Relaxed structures: Sc4C3

In Sc4C3, one Sc atom in 32 was replaced by Ti or Y. All runs used one cell of 56 atoms, in which the atoms and the lattice relaxed.

Sc4C3 (I-43d), relaxed in r2SCAN+SOC:
{"group": "I-43d", "cell": {"a": 7.203}, "sites": [["C", "12b", 0, 0.25, 0.875], ["Sc", "16c", 0.0491, 0.4509, 0.5491]]}

Ti substituting for Sc in Sc4C3 (I-43d), 1 in 32, relaxed in r2SCAN:
{"group": "R3", "cell": {"a": 10.156, "c": 24.939}, "sites": [["C", "9b", 0.039, 0.83, 0.7702], ["C", "9b", 0.0408, 0.2111, 0.1447], ["C", "9b", 0.0416, 0.209, 0.6465], ["C", "9b", 0.0427, 0.8333, 0.521], ["C", "9b", 0.0429, 0.2088, 0.8959], ["C", "9b", 0.0432, 0.8343, 0.2708], ["C", "9b", 0.0439, 0.8344, 0.0209], ["C", "9b", 0.0447, 0.1963, 0.3957], ["Sc", "3a", 0, 0, 0.1007], ["Sc", "3a", 0, 0, 0.2269], ["Sc", "3a", 0, 0, 0.4759], ["Sc", "3a", 0, 0, 0.6008], ["Sc", "3a", 0, 0, 0.725], ["Sc", "3a", 0, 0, 0.8501], ["Sc", "3a", 0, 0, 0.9748], ["Sc", "9b", 0.1319, 0.3651, 0.4663], ["Sc", "9b", 0.1324, 0.7669, 0.3413], ["Sc", "9b", 0.1329, 0.7668, 0.8414], ["Sc", "9b", 0.1332, 0.3669, 0.2162], ["Sc", "9b", 0.1332, 0.7642, 0.0913], ["Sc", "9b", 0.1343, 0.767, 0.5915], ["Sc", "9b", 0.1353, 0.3695, 0.9666], ["Sc", "9b", 0.1374, 0.3691, 0.7164], ["Ti", "3a", 0, 0, 0.3558]]}

Ti substituting for Sc in Sc4C3 (I-43d), 1 in 32, relaxed in PBEsol:
{"group": "R3", "cell": {"a": 10.059, "c": 24.668}, "sites": [["C", "9b", 0.0392, 0.8303, 0.7702], ["C", "9b", 0.0409, 0.2108, 0.1448], ["C", "9b", 0.0415, 0.2088, 0.6464], ["C", "9b", 0.0425, 0.8331, 0.5209], ["C", "9b", 0.0429, 0.2088, 0.8959], ["C", "9b", 0.0435, 0.8354, 0.2712], ["C", "9b", 0.0435, 0.8342, 0.0209], ["C", "9b", 0.044, 0.1968, 0.3955], ["Sc", "3a", 0, 0, 0.0995], ["Sc", "3a", 0, 0, 0.2256], ["Sc", "3a", 0, 0, 0.4747], ["Sc", "3a", 0, 0, 0.5996], ["Sc", "3a", 0, 0, 0.7239], ["Sc", "3a", 0, 0, 0.849], ["Sc", "3a", 0, 0, 0.9738], ["Sc", "9b", 0.1305, 0.3665, 0.4666], ["Sc", "9b", 0.1313, 0.7642, 0.3417], ["Sc", "9b", 0.1317, 0.7642, 0.8418], ["Sc", "9b", 0.1319, 0.3682, 0.2167], ["Sc", "9b", 0.1319, 0.7619, 0.0917], ["Sc", "9b", 0.1331, 0.7643, 0.5919], ["Sc", "9b", 0.134, 0.3709, 0.967], ["Sc", "9b", 0.1356, 0.3702, 0.7168], ["Ti", "3a", 0, 0, 0.354]]}

Ti substituting for Sc in Sc4C3 (I-43d), 1 in 32, relaxed in r2SCAN+SOC:
{"group": "R3", "cell": {"a": 10.157, "c": 24.939}, "sites": [["C", "9b", 0.0391, 0.8301, 0.7702], ["C", "9b", 0.0408, 0.2111, 0.1447], ["C", "9b", 0.0414, 0.209, 0.6465], ["C", "9b", 0.0426, 0.8332, 0.5209], ["C", "9b", 0.0427, 0.2088, 0.8959], ["C", "9b", 0.0429, 0.8339, 0.2707], ["C", "9b", 0.0437, 0.8342, 0.0208], ["C", "9b", 0.0447, 0.1963, 0.3957], ["Sc", "3a", 0, 0, 0.1007], ["Sc", "3a", 0, 0, 0.227], ["Sc", "3a", 0, 0, 0.476], ["Sc", "3a", 0, 0, 0.6009], ["Sc", "3a", 0, 0, 0.725], ["Sc", "3a", 0, 0, 0.8501], ["Sc", "3a", 0, 0, 0.9749], ["Sc", "9b", 0.1319, 0.3651, 0.4663], ["Sc", "9b", 0.1323, 0.7669, 0.3413], ["Sc", "9b", 0.1329, 0.7668, 0.8415], ["Sc", "9b", 0.1332, 0.367, 0.2162], ["Sc", "9b", 0.1332, 0.7643, 0.0913], ["Sc", "9b", 0.1342, 0.7669, 0.5915], ["Sc", "9b", 0.1351, 0.3694, 0.9666], ["Sc", "9b", 0.1373, 0.369, 0.7165], ["Ti", "3a", 0, 0, 0.3558]]}

Y substituting for Sc in Sc4C3 (I-43d), 1 in 32, relaxed in r2SCAN:
{"group": "R3", "cell": {"a": 10.231, "c": 25.006}, "sites": [["C", "9b", 0.1551, 0.4485, 0.271], ["C", "9b", 0.1623, 0.7055, 0.3967], ["C", "9b", 0.1656, 0.4593, 0.7711], ["C", "9b", 0.1665, 0.7074, 0.1461], ["C", "9b", 0.1666, 0.7068, 0.6456], ["C", "9b", 0.1679, 0.7094, 0.8954], ["C", "9b", 0.1682, 0.459, 0.0211], ["C", "9b", 0.169, 0.4607, 0.52], ["Sc", "3a", 0, 0, 0.0242], ["Sc", "3a", 0, 0, 0.1493], ["Sc", "3a", 0, 0, 0.2738], ["Sc", "3a", 0, 0, 0.3995], ["Sc", "3a", 0, 0, 0.5234], ["Sc", "3a", 0, 0, 0.7763], ["Sc", "3a", 0, 0, 0.8999], ["Sc", "9b", 0.0269, 0.4647, 0.3671], ["Sc", "9b", 0.0287, 0.5624, 0.2411], ["Sc", "9b", 0.0306, 0.4653, 0.6166], ["Sc", "9b", 0.0312, 0.565, 0.742], ["Sc", "9b", 0.0318, 0.4677, 0.1167], ["Sc", "9b", 0.0323, 0.5644, 0.4914], ["Sc", "9b", 0.0338, 0.469, 0.8664], ["Sc", "9b", 0.0354, 0.5663, 0.992], ["Y", "3a", 0, 0, 0.6524]]}

Y substituting for Sc in Sc4C3 (I-43d), 1 in 32, relaxed in PBEsol:
{"group": "R3", "cell": {"a": 10.125, "c": 24.769}, "sites": [["C", "9b", 0.1558, 0.4488, 0.2708], ["C", "9b", 0.1618, 0.7054, 0.3969], ["C", "9b", 0.1654, 0.4591, 0.7712], ["C", "9b", 0.1664, 0.7069, 0.6457], ["C", "9b", 0.1665, 0.7075, 0.1461], ["C", "9b", 0.1678, 0.7093, 0.8954], ["C", "9b", 0.1679, 0.4588, 0.0211], ["C", "9b", 0.169, 0.4605, 0.5201], ["Sc", "3a", 0, 0, 0.0252], ["Sc", "3a", 0, 0, 0.1502], ["Sc", "3a", 0, 0, 0.2749], ["Sc", "3a", 0, 0, 0.4005], ["Sc", "3a", 0, 0, 0.5245], ["Sc", "3a", 0, 0, 0.7772], ["Sc", "3a", 0, 0, 0.9008], ["Sc", "9b", 0.0285, 0.4632, 0.3668], ["Sc", "9b", 0.0304, 0.5656, 0.2408], ["Sc", "9b", 0.0321, 0.464, 0.6163], ["Sc", "9b", 0.0326, 0.5678, 0.7416], ["Sc", "9b", 0.0335, 0.4663, 0.1164], ["Sc", "9b", 0.0338, 0.5673, 0.4911], ["Sc", "9b", 0.0353, 0.4676, 0.8659], ["Sc", "9b", 0.0366, 0.5691, 0.9916], ["Y", "3a", 0, 0, 0.6531]]}

Y substituting for Sc in Sc4C3 (I-43d), 1 in 32, relaxed in r2SCAN+SOC:
{"group": "R3", "cell": {"a": 10.229, "c": 25.007}, "sites": [["C", "9b", 0.1553, 0.4486, 0.271], ["C", "9b", 0.1623, 0.7055, 0.3967], ["C", "9b", 0.1653, 0.4591, 0.7712], ["C", "9b", 0.1663, 0.7073, 0.1462], ["C", "9b", 0.1663, 0.7067, 0.6457], ["C", "9b", 0.1678, 0.7094, 0.8954], ["C", "9b", 0.168, 0.4589, 0.0211], ["C", "9b", 0.1692, 0.4607, 0.52], ["Sc", "3a", 0, 0, 0.0241], ["Sc", "3a", 0, 0, 0.1492], ["Sc", "3a", 0, 0, 0.2738], ["Sc", "3a", 0, 0, 0.3995], ["Sc", "3a", 0, 0, 0.5234], ["Sc", "3a", 0, 0, 0.7763], ["Sc", "3a", 0, 0, 0.8998], ["Sc", "9b", 0.027, 0.4647, 0.3671], ["Sc", "9b", 0.0287, 0.5625, 0.2411], ["Sc", "9b", 0.0305, 0.4652, 0.6166], ["Sc", "9b", 0.0312, 0.565, 0.742], ["Sc", "9b", 0.0319, 0.4677, 0.1167], ["Sc", "9b", 0.0325, 0.5645, 0.4915], ["Sc", "9b", 0.0339, 0.469, 0.8663], ["Sc", "9b", 0.0353, 0.5663, 0.9919], ["Y", "3a", 0, 0, 0.6523]]}

Y substituting for Sc in Sc4C3 (I-43d), 1 in 32, relaxed in HSE06:
{"group": "R3", "cell": {"a": 10.216, "c": 24.978}, "sites": [["C", "9b", 0.1553, 0.4487, 0.2711], ["C", "9b", 0.1625, 0.7057, 0.3967], ["C", "9b", 0.1657, 0.4592, 0.7711], ["C", "9b", 0.1666, 0.7077, 0.1461], ["C", "9b", 0.1666, 0.7069, 0.6456], ["C", "9b", 0.1679, 0.7094, 0.8954], ["C", "9b", 0.1682, 0.4589, 0.021], ["C", "9b", 0.1689, 0.4605, 0.5201], ["Sc", "3a", 0, 0, 0.0239], ["Sc", "3a", 0, 0, 0.149], ["Sc", "3a", 0, 0, 0.2736], ["Sc", "3a", 0, 0, 0.3992], ["Sc", "3a", 0, 0, 0.5232], ["Sc", "3a", 0, 0, 0.776], ["Sc", "3a", 0, 0, 0.8996], ["Sc", "9b", 0.0269, 0.4651, 0.3671], ["Sc", "9b", 0.0285, 0.5619, 0.2413], ["Sc", "9b", 0.0304, 0.4657, 0.6167], ["Sc", "9b", 0.031, 0.5643, 0.7421], ["Sc", "9b", 0.0317, 0.4681, 0.1169], ["Sc", "9b", 0.0321, 0.5639, 0.4915], ["Sc", "9b", 0.0336, 0.4692, 0.8665], ["Sc", "9b", 0.035, 0.5656, 0.9921], ["Y", "3a", 0, 0, 0.652]]}
